Ti2MoAl2 (C2/m)

The starting structure is a calculated one from the Alexandria database (agm005873088).

How was it computed?
Our DFT code relaxed the cell in r2SCAN, with our DFT code's soft PAW datasets, plane waves to 500 eV, Gaussian smearing of 0.1 eV. A copy was also relaxed with the hybrid HSE06 (our DFT code).

Computing times, on virtual CPUs of a shared AMD EPYC server
Method | k-points | One run
r2SCAN (our DFT code) | 9×9×14 | 84 s on 1 CPU
MS0 (VASP) | 9×9×14 | not given
r2SCAN+SOC (our DFT code) | 9×9×14 | 2 min on 2 CPUs
HSEsol (our DFT code) | 7×7×11 | 64 s on 4 CPUs
HSE06 (our DFT code) | 7×7×11 | 60 s on 4 CPUs
One run is the wall time to compute the 5-atom cell from scratch, at fixed geometry with those k-points, plus any analysis of its bands, orbitals and charges, which differs between methods.

The plasma energy is the unscreened one, from the bands' slopes on the Fermi surface, which was sampled on a fine grid of its own, and not on the k-mesh. It is not the plasmon's energy, which is shifted by transitions between bands. Among metals that have been measured, Drude fits to optical data mostly come within 10% of such values for simple and noble metals. They are up to about 40% lower for transition metals and their compounds, and lower still for strongly correlated ones. The mean over directions is a root mean square. The resistivity is only the part that phonons cause in a perfect, ordered crystal, by the Boltzmann equation with harmonic phonons and no thermal expansion. In tests, half of 74 compounds measured 1.1 to 2 times r2SCAN's value, or 1.2 to 2.1 times PBEsol's, in part from their defects. A quarter measured more, carbides often several times as much, and a few about a third less than was computed. The mean over directions is the inverse of the mean conductivity, and is near a polycrystal's value. HSE06 tends to make a metal's bands too wide and its moments too large, so a GGA is often nearer to measurement.

What does the calculation predict?
Property | r2SCAN | HSE06
Formation energy (eV/atom) | −0.334 | −0.329
Volume per atom (Å³) | 15.89 | 15.82
Resistivity from phonons at 300 K (mean over directions), in μΩ cm | 49.0 | n/a
Drude plasma energy (mean over directions), in eV | 3.27 | n/a

It has no band gap in r2SCAN, and the states at the Fermi level are mainly Ti d. It has none in HSEsol or HSE06 either.

What is known of its stability?
At 0 K, r2SCAN finds no imaginary vibration in a supercell of 225 atoms.

Where are the atoms?
The crystal is monoclinic, C2/m (No. 12), with a = 12.920 Å, b = 4.427 Å, c = 2.834 Å, β = 101.5°. Its sites are Al 4i (0.1936, 0, 0.493); Ti 4i (0.3973, 0, 0.154); Mo 2a (0, 0, 0).